Relaxed structures: TiTaAl4

Films of TiTaAl4 with (010) faces were cut to different thicknesses. Each has the bulk's composition, and bare surfaces. Indices refer to the conventional cell of the ordered crystal (Amm2). The in-plane lattice was held at the bulk's, and all atoms relaxed.

TiTaAl4 (Amm2), relaxed in LDA (GPAW):
{"group": "Amm2", "cell": {"a": 3.932, "b": 3.866, "c": 12.059}, "sites": [["Al", "2a", 0, 0, 0.4986], ["Al", "2b", 0.5, 0, 0.328], ["Al", "2b", 0.5, 0, 0.6751], ["Al", "2b", 0.5, 0, 0.9982], ["Ta", "2a", 0, 0, 0.1552], ["Ti", "2a", 0, 0, 0.8449]]}

The (010) surface of TiTaAl4 (Amm2), 3.9 Å film, relaxed in LDA (GPAW):
12
Lattice="12.0587 0 0 0 3.9324 0 0 0 14.9352" pbc="T T F"
Al 1.988 1.966 6.421
Ti 3.936 0 6.482
Al 12.038 0 6.522
Al 6.064 1.966 6.455
Al 10.071 1.966 6.535
Ta 8.109 0 6.624
Ta 2.079 0 8.311
Al 6.009 0 8.413
Al 4.042 1.966 8.4
Ti 9.965 0 8.453
Al 0.034 1.966 8.48
Al 8.018 1.966 8.514

The (010) surface of TiTaAl4 (Amm2), 5.8 Å film, relaxed in LDA (GPAW):
18
Lattice="12.0587 0 0 0 3.9324 0 0 0 16.8703" pbc="T T F"
Al 0.006 0 6.444
Al 6.038 1.966 6.386
Al 9.959 1.966 6.419
Al 2.108 1.966 6.475
Ti 4.059 0 6.608
Ta 8.007 0 6.663
Ta 1.881 0 8.435
Al 5.999 0 8.435
Ti 10.148 0 8.435
Al 3.993 1.966 8.435
Al 8.087 1.966 8.435
Al 12.035 1.966 8.435
Ta 8.007 0 10.207
Ti 4.059 0 10.262
Al 0.006 0 10.427
Al 2.108 1.966 10.396
Al 6.038 1.966 10.484
Al 9.959 1.966 10.452

The (010) surface of TiTaAl4 (Amm2), 7.7 Å film, relaxed in LDA (GPAW):
24
Lattice="12.0587 0 0 0 3.9324 0 0 0 18.8055" pbc="T T F"
Al 0.003 0 6.337
Al 2.11 1.966 6.434
Al 6.048 1.966 6.395
Al 9.951 1.966 6.431
Ti 4.068 0 6.635
Ta 7.995 0 6.699
Al 12.03 1.966 8.304
Ta 1.885 0 8.408
Ti 10.162 0 8.433
Al 3.99 1.966 8.442
Al 6.014 0 8.459
Al 8.097 1.966 8.484
Al 12.044 0 10.346
Al 2.068 1.966 10.321
Ti 4.133 0 10.372
Ta 7.914 0 10.397
Al 10.019 1.966 10.364
Al 6.001 1.966 10.502
Ta 1.965 0 12.107
Ti 10.097 0 12.17
Al 0.019 1.966 12.411
Al 3.921 1.966 12.374
Al 8.139 1.966 12.371
Al 6.033 0 12.469
